Crystal record: SrHgF3 (R3c)

SrHgF3 was modelled from CaHgH3 (R3c; itself made from LiMgH3 by substitution) by replacing H by F, then replacing Ca by Sr.

PBEsol: plane-wave DFT, gave the structure
PET-MAD-S 1.6: machine-learned potential, relaxed for itself
r2SCAN: meta-GGA DFT, relaxed for itself

Computing times, on virtual CPUs of a shared Intel Xeon (Granite Rapids) server
Method | k-points | One run
PBEsol | 7×7×7 | 31 s on 1 CPU
r2SCAN | 7×7×7 | 96 s on 1 CPU
PET-MAD-S 1.6 | n/a | under 1 s on 1 CPU
One run is the wall time to compute the 10-atom cell from scratch, at fixed geometry with those k-points, plus any analysis of its bands, orbitals and charges, which differs between methods.

A machine-learned potential finds that this structure, once disturbed, distorts and gains at least 67 meV per atom. The density of states is a broadened average over interpolated bands, and can be 20% or more from the value at the Fermi level itself.

Trigonal, R3c (No. 161, hexagonal axes), with a = 6.315 Å, c = 16.305 Å
F 18b (0.3941, 0.0310, 0.2336)
Sr 6a (0, 0, 0.4993)
Hg 6a (0, 0, 0.2797)

At 0 K, PET-MAD-S 1.6 finds it unstable, with imaginary vibration at the zone centre (down to 242i cm⁻¹).

Property | PBEsol | PET-MAD-S 1.6 | r2SCAN
Formation energy (eV/atom) | −2.549 | −2.795 | −2.755
Volume per atom (Å³) | 18.77 | 18.98 | 18.80
Bulk modulus (GPa) | n/a | 48 | n/a
Density of states at E_F (states/eV per atom) | 0.36 | n/a | 0.37

It has no band gap in PBEsol, and the states at the Fermi level are mainly Hg s and F p.